Relaxed structures: SnGeSi6

One point defect at a time was put into SnGeSi6: Si vacancy (site 3 of 6); Ge vacancy; Sn vacancy. The perfect cell has 32 atoms. Its lattice was held, and the atoms relaxed.

A neutral Si vacancy (site 3 of 6) in SnGeSi6 (Pmm2), 32-atom cell, spin-polarized, relaxed in r2SCAN:
31
Lattice="0 -7.9191 0 7.9173 -3.9595 0 0 -3.9595 11.2548" pbc="T T T"
Si 5.939 -9.96 0.005
Si 5.937 -6 0.005
Si 1.98 -6.061 0.137
Si 1.98 -1.967 0.162
Si 5.948 -7.989 1.337
Si 5.929 -4.029 1.337
Si 1.98 -4.029 1.393
Si 1.98 -7.965 1.533
Ge 7.831 -11.957 2.791
Ge 4.046 -7.997 2.791
Ge 0.01 -4.036 2.774
Ge 3.949 -4.036 2.774
Si 3.945 -9.977 4.177
Si 7.793 -9.983 4.158
Si 4.083 -6.024 4.158
Si 0.015 -2.058 4.177
Si 5.879 -9.967 5.533
Si 1.98 -9.669 5.46
Si 5.997 -6.008 5.533
Sn 1.98 -6.541 5.625
Sn 1.98 -3.936 7.075
Sn 6.253 -11.937 7.152
Sn 5.623 -7.977 7.152
Si 4.052 -11.916 8.669
Si 0.583 -7.952 8.717
Si 3.377 -7.952 8.717
Si 7.824 -7.956 8.669
Si 0.06 -9.945 9.988
Si 3.899 -9.945 9.988
Si 0.071 -5.977 9.996
Si 3.889 -5.977 9.996

A neutral Si vacancy (site 3 of 6) in SnGeSi6 (Pmm2), 32-atom cell, spin-polarized, relaxed in PBEsol:
31
Lattice="0 -7.9055 0 7.9025 -3.9527 0 0 -3.9527 11.2202" pbc="T T T"
Si 1.976 -6.047 0.118
Si 1.976 -1.96 0.151
Si 5.933 -7.976 1.331
Si 5.921 -4.023 1.331
Si 1.976 -4.021 1.374
Si 1.976 -7.948 1.528
Ge 7.821 -11.932 2.794
Ge 4.033 -7.979 2.794
Ge 0.014 -4.034 2.768
Ge 3.938 -4.034 2.768
Si 3.912 -9.963 4.178
Si 7.82 -9.966 4.183
Si 4.034 -6.013 4.183
Si 0.04 -2.058 4.178
Si 5.869 -9.951 5.497
Si 1.976 -9.621 5.506
Si 5.986 -5.998 5.497
Sn 1.976 -6.602 5.733
Sn 1.976 -3.928 7.019
Sn 6.246 -11.917 7.144
Sn 5.609 -7.964 7.144
Si 4.036 -11.892 8.632
Si 0.62 -7.93 8.642
Si 3.332 -7.93 8.642
Si 7.819 -7.94 8.632
Si 0.059 -9.912 9.934
Si 3.893 -9.912 9.934
Si 0.075 -5.973 9.945
Si 3.877 -5.973 9.945
Si 5.924 -13.896 11.211
Si 5.93 -9.943 11.211

A neutral Ge vacancy in SnGeSi6 (Pmm2), 32-atom cell, relaxed in r2SCAN:
{"group": "Fmm2", "cell": {"a": 7.919, "b": 15.835, "c": 22.51}, "sites": [["Ge", "4a", 0, 0, 0.6213], ["Ge", "8c", 0, 0.2472, 0.1219], ["Si", "4a", 0, 0, 0.3839], ["Si", "4a", 0, 0, 0.8842], ["Si", "8b", 0.25, 0.25, 0.1832], ["Si", "8b", 0.25, 0.25, 0.4443], ["Si", "8c", 0, 0.1179, 0.0645], ["Si", "8c", 0, 0.1258, 0.5603], ["Si", "8c", 0, 0.2495, 0.3857], ["Si", "8d", 0.248, 0, 0.1801], ["Si", "8d", 0.2492, 0, 0.4426], ["Si", "16e", 0.2466, 0.1234, 0.0038], ["Si", "16e", 0.2494, 0.1234, 0.2396], ["Sn", "8c", 0, 0.125, 0.8124], ["Sn", "8c", 0, 0.1254, 0.3124]]}

A neutral Ge vacancy in SnGeSi6 (Pmm2), 32-atom cell, relaxed in PBEsol:
{"group": "Fmm2", "cell": {"a": 7.905, "b": 15.805, "c": 22.44}, "sites": [["Ge", "4a", 0, 0, 0.3771], ["Ge", "8c", 0, 0.2469, 0.8782], ["Si", "4a", 0, 0, 0.1154], ["Si", "4a", 0, 0, 0.6158], ["Si", "8b", 0.25, 0.25, 0.0548], ["Si", "8b", 0.25, 0.25, 0.3165], ["Si", "8c", 0, 0.1131, 0.932], ["Si", "8c", 0, 0.1253, 0.4396], ["Si", "8c", 0, 0.25, 0.1141], ["Si", "8d", 0.2325, 0, 0.8247], ["Si", "8d", 0.2492, 0, 0.557], ["Si", "16e", 0.2447, 0.1229, 0.995], ["Si", "16e", 0.2477, 0.1217, 0.7617], ["Sn", "8c", 0, 0.124, 0.1887], ["Sn", "8c", 0, 0.1257, 0.6877]]}

A neutral Sn vacancy in SnGeSi6 (Pmm2), 32-atom cell, spin-polarized, relaxed in r2SCAN:
{"group": "Fmm2", "cell": {"a": 7.919, "b": 15.835, "c": 22.51}, "sites": [["Ge", "8c", 0, 0.1257, 0.7449], ["Ge", "8c", 0, 0.128, 0.2489], ["Si", "4a", 0, 0, 0.1911], ["Si", "4a", 0, 0, 0.6845], ["Si", "8b", 0.25, 0.25, 0.1233], ["Si", "8b", 0.25, 0.25, 0.3689], ["Si", "8c", 0, 0.0869, 0.5097], ["Si", "8c", 0, 0.132, 0.008], ["Si", "8c", 0, 0.2485, 0.1828], ["Si", "8d", 0.2384, 0, 0.366], ["Si", "8d", 0.2414, 0, 0.1294], ["Si", "16e", 0.246, 0.1257, 0.8093], ["Si", "16e", 0.2495, 0.1209, 0.5666], ["Sn", "4a", 0, 0, 0.9379], ["Sn", "8c", 0, 0.2284, 0.4407]]}

A neutral Sn vacancy in SnGeSi6 (Pmm2), 32-atom cell, spin-polarized, relaxed in PBEsol:
{"group": "Fmm2", "cell": {"a": 7.905, "b": 15.805, "c": 22.44}, "sites": [["Ge", "8c", 0, 0.1238, 0.5032], ["Ge", "8c", 0, 0.1286, 0.0017], ["Si", "4a", 0, 0, 0.0595], ["Si", "4a", 0, 0, 0.5659], ["Si", "8b", 0.25, 0.25, 0.1272], ["Si", "8b", 0.25, 0.25, 0.3834], ["Si", "8c", 0, 0.085, 0.7425], ["Si", "8c", 0, 0.1286, 0.2434], ["Si", "8c", 0, 0.25, 0.5667], ["Si", "8d", 0.2026, 0, 0.8776], ["Si", "8d", 0.2418, 0, 0.1214], ["Si", "16e", 0.2489, 0.1208, 0.6845], ["Si", "16e", 0.2499, 0.122, 0.439], ["Sn", "4a", 0, 0, 0.3185], ["Sn", "8c", 0, 0.2296, 0.8078]]}
